Relaxed structures: Sr2CuSi

One point defect at a time was put into Sr2CuSi: Si vacancy; Sr vacancy (site 2 of 2); H interstitial. The perfect cell has 28 atoms. Its lattice was held, and the atoms relaxed.

Sr2CuSi (R3m), relaxed in r2SCAN+SOC:
{"group": "R3m", "cell": {"a": 4.213, "c": 24.688}, "sites": [["Cu", "3a", 0, 0, 0.5829], ["Si", "3a", 0, 0, 0.2493], ["Sr", "3a", 0, 0, 0.0014], ["Sr", "3a", 0, 0, 0.8309]]}

A neutral Si vacancy in Sr2CuSi (R3m), 28-atom cell, relaxed in r2SCAN:
{"group": "R3", "cell": {"a": 11.167, "c": 24.644}, "sites": [["Cu", "3a", 0, 0, 0.9894], ["Cu", "9b", 0.0501, 0.8109, 0.6549], ["Cu", "9b", 0.1191, 0.4001, 0.9886], ["Si", "9b", 0.0446, 0.8093, 0.9895], ["Si", "9b", 0.1479, 0.4328, 0.3214], ["Sr", "3a", 0, 0, 0.5681], ["Sr", "3a", 0, 0, 0.7405], ["Sr", "9b", 0.0463, 0.8095, 0.24], ["Sr", "9b", 0.0476, 0.8103, 0.4037], ["Sr", "9b", 0.1454, 0.4277, 0.7429], ["Sr", "9b", 0.1466, 0.4288, 0.5685]]}

A neutral Si vacancy in Sr2CuSi (R3m), 28-atom cell, relaxed in PBEsol:
{"group": "R3", "cell": {"a": 10.99, "c": 24.347}, "sites": [["Cu", "3a", 0, 0, 0.2965], ["Cu", "9b", 0.0513, 0.2616, 0.9638], ["Cu", "9b", 0.145, 0.7176, 0.2974], ["Si", "9b", 0.0489, 0.2336, 0.6308], ["Si", "9b", 0.1427, 0.7108, 0.963], ["Sr", "3a", 0, 0, 0.5435], ["Sr", "3a", 0, 0, 0.7188], ["Sr", "9b", 0.0502, 0.2391, 0.2086], ["Sr", "9b", 0.0503, 0.2382, 0.385], ["Sr", "9b", 0.1427, 0.713, 0.7134], ["Sr", "9b", 0.1433, 0.7136, 0.5477]]}

A neutral Sr vacancy (site 2 of 2) in Sr2CuSi (R3m), 28-atom cell, relaxed in r2SCAN:
{"group": "R3", "cell": {"a": 11.167, "c": 24.644}, "sites": [["Cu", "3a", 0, 0, 0.7033], ["Cu", "9b", 0.047, 0.8119, 0.3687], ["Cu", "9b", 0.142, 0.4285, 0.7033], ["Si", "3a", 0, 0, 0.0379], ["Si", "9b", 0.0483, 0.8109, 0.7034], ["Si", "9b", 0.1446, 0.4305, 0.0345], ["Sr", "3a", 0, 0, 0.2842], ["Sr", "9b", 0.0471, 0.8099, 0.9521], ["Sr", "9b", 0.0514, 0.807, 0.1202], ["Sr", "9b", 0.1412, 0.4228, 0.454], ["Sr", "9b", 0.1417, 0.4253, 0.2861]]}

A neutral Sr vacancy (site 2 of 2) in Sr2CuSi (R3m), 28-atom cell, relaxed in PBEsol:
{"group": "R3", "cell": {"a": 10.99, "c": 24.347}, "sites": [["Cu", "3a", 0, 0, 0.4392], ["Cu", "9b", 0.0468, 0.2381, 0.106], ["Cu", "9b", 0.1447, 0.7137, 0.4409], ["Si", "3a", 0, 0, 0.1048], ["Si", "9b", 0.047, 0.2359, 0.775], ["Si", "9b", 0.144, 0.7149, 0.1059], ["Sr", "3a", 0, 0, 0.8599], ["Sr", "9b", 0.0492, 0.2402, 0.5245], ["Sr", "9b", 0.0514, 0.2434, 0.3545], ["Sr", "9b", 0.1406, 0.7182, 0.6883], ["Sr", "9b", 0.1435, 0.7138, 0.8584]]}

A neutral H interstitial in Sr2CuSi (R3m), 28-atom cell, relaxed in r2SCAN:
{"group": "R3", "cell": {"a": 11.167, "c": 24.644}, "sites": [["Cu", "3a", 0, 0, 0.1311], ["Cu", "9b", 0.0471, 0.809, 0.7992], ["Cu", "9b", 0.1424, 0.4278, 0.1312], ["H", "3a", 0, 0, 0.2819], ["Si", "3a", 0, 0, 0.4629], ["Si", "9b", 0.0478, 0.8092, 0.1324], ["Si", "9b", 0.1417, 0.4284, 0.4661], ["Sr", "3a", 0, 0, 0.714], ["Sr", "3a", 0, 0, 0.8846], ["Sr", "9b", 0.0478, 0.8104, 0.3788], ["Sr", "9b", 0.0499, 0.8124, 0.5499], ["Sr", "9b", 0.1447, 0.4277, 0.7137], ["Sr", "9b", 0.1496, 0.437, 0.8861]]}

A neutral H interstitial in Sr2CuSi (R3m), 28-atom cell, relaxed in PBEsol:
{"group": "R3", "cell": {"a": 10.99, "c": 24.347}, "sites": [["Cu", "3a", 0, 0, 0.726], ["Cu", "9b", 0.0479, 0.2387, 0.3927], ["Cu", "9b", 0.1423, 0.7138, 0.725], ["H", "3a", 0, 0, 0.5681], ["Si", "3a", 0, 0, 0.3936], ["Si", "9b", 0.0471, 0.2385, 0.0581], ["Si", "9b", 0.1427, 0.7144, 0.3916], ["Sr", "3a", 0, 0, 0.1443], ["Sr", "3a", 0, 0, 0.9722], ["Sr", "9b", 0.0463, 0.2312, 0.6371], ["Sr", "9b", 0.0505, 0.2391, 0.8114], ["Sr", "9b", 0.1452, 0.716, 0.973], ["Sr", "9b", 0.1455, 0.7138, 0.1467]]}

A neutral H interstitial in Sr2CuSi (R3m), 28-atom cell, relaxed in r2SCAN+SOC:
{"group": "R3", "cell": {"a": 11.147, "c": 24.688}, "sites": [["Cu", "3a", 0, 0, 0.1311], ["Cu", "9b", 0.0471, 0.809, 0.7992], ["Cu", "9b", 0.1424, 0.4278, 0.1312], ["H", "3a", 0, 0, 0.2811], ["Si", "3a", 0, 0, 0.4629], ["Si", "9b", 0.0477, 0.8092, 0.1324], ["Si", "9b", 0.1417, 0.4285, 0.4661], ["Sr", "3a", 0, 0, 0.714], ["Sr", "3a", 0, 0, 0.8846], ["Sr", "9b", 0.0479, 0.8102, 0.3789], ["Sr", "9b", 0.05, 0.8125, 0.5499], ["Sr", "9b", 0.1447, 0.4278, 0.7137], ["Sr", "9b", 0.1496, 0.4371, 0.8861]]}
